Crystal record: EuCo4As3 (P4/mmm)

EuCo4As3 was built from EuCu4P3 (P4/mmm) by replacing Cu by Co, then replacing P by As.

Method
PBEsol: plane-wave DFT (our DFT code), gave the structure
HSE06: hybrid DFT (our DFT code), at the PBEsol geometry

Computing times, on virtual CPUs of a shared AMD EPYC server
Method | k-points | One run
PBEsol (our DFT code) | 10×10×5 | 79 s on 1 CPU
r2SCAN (VASP) | 10×10×5 | not given
MS-PBEl (VASP) | 10×10×5 | not given
HSE06 (our DFT code) | 8×8×4 | 2.9 min on 12 CPUs
One run is the wall time to compute the 8-atom cell from scratch, at fixed geometry with those k-points, plus any analysis of its bands, orbitals and charges, which differs between methods.

PBEsol: Without U the 4f levels lie too near the Fermi level. HSE06: An open 4f shell can settle in one of several states, which need not be the lowest. HSE06 tends to make a metal's bands too wide and its moments too large, so a GGA is often nearer to measurement. The density of states is a broadened average over interpolated bands, and can be 20% or more from the value at the Fermi level itself. Bulk EuCo4As3 was computed with parallel spins. At its relaxed geometry under PBEsol, the lower of two antiparallel starts ends within 15 meV per magnetic atom, so the true order is left open.

Structure
data_EuCo4As3
_symmetry_space_group_name_H-M 'P4/mmm'
_symmetry_Int_Tables_number 123
_cell_length_a 3.786
_cell_length_b 3.786
_cell_length_c 8.249
_cell_angle_alpha 90
_cell_angle_beta 90
_cell_angle_gamma 90
loop_
_atom_site_label
_atom_site_fract_x
_atom_site_fract_y
_atom_site_fract_z
As1 0 0 0.5
As2 0.5 0.5 0.185
Co1 0 0.5 0.3381
Eu1 0 0 0

Stability
At 0 K, PBEsol finds no imaginary vibration at the zone centre.

Properties
Method | Formation energy (eV/atom) | Spin moment per atom (μB) | Volume per atom (Å³) | Density of states at E_F (states/eV per atom)
PBEsol | −0.519 | 0.87 | 14.78 | 0.67
HSE06 | n/a | 0.86 | n/a | 0.30

It has no band gap in PBEsol, and the states at the Fermi level are mainly Co d and Eu f. It has none in HSE06 either. The machine-learned potential MACE-MPA-0 disagrees on the volume per atom, giving 16.04 Å³.